Relaxed structures: Pt2Cu

Films of Pt2Cu were cut with (001) or (100) faces. Each has the bulk's composition, and bare surfaces. Indices refer to the conventional cell of the ordered crystal (Pnma). On the cubic axes of the simpler crystal in which Cu and Pt aren't told apart, (001) is of the type {110} and (100) is of the type {100}. The in-plane lattice was held at the bulk's, and all atoms relaxed.

The (100) surface of Pt2Cu (Pnma), 7.6 Å film, relaxed in r2SCAN:
12
Lattice="2.7283 0 0 0 8.1369 0 0 0 18.7912" pbc="T T F"
Pt 2.046 1.939 6.6
Pt 2.046 4.691 6.566
Cu 2.046 7.546 6.605
Pt 0.682 6.178 8.337
Cu 0.682 0.681 8.44
Pt 0.682 3.376 8.53
Pt 2.046 7.445 10.261
Cu 2.046 4.75 10.352
Pt 2.046 2.109 10.455
Pt 0.682 0.622 12.225
Cu 0.682 3.478 12.186
Pt 0.682 6.007 12.192

The (100) surface of Pt2Cu (Pnma), 7.6 Å film, relaxed in PBEsol:
12
Lattice="2.7137 0 0 0 8.1016 0 0 0 18.7912" pbc="T T F"
Pt 2.035 1.937 6.614
Pt 2.035 4.684 6.573
Cu 2.035 7.505 6.634
Cu 0.678 0.674 8.447
Pt 0.678 6.14 8.365
Pt 0.678 3.366 8.515
Cu 2.035 4.725 10.344
Pt 2.035 7.417 10.276
Pt 2.035 2.089 10.426
Pt 0.678 0.633 12.218
Cu 0.678 3.454 12.157
Pt 0.678 5.987 12.177
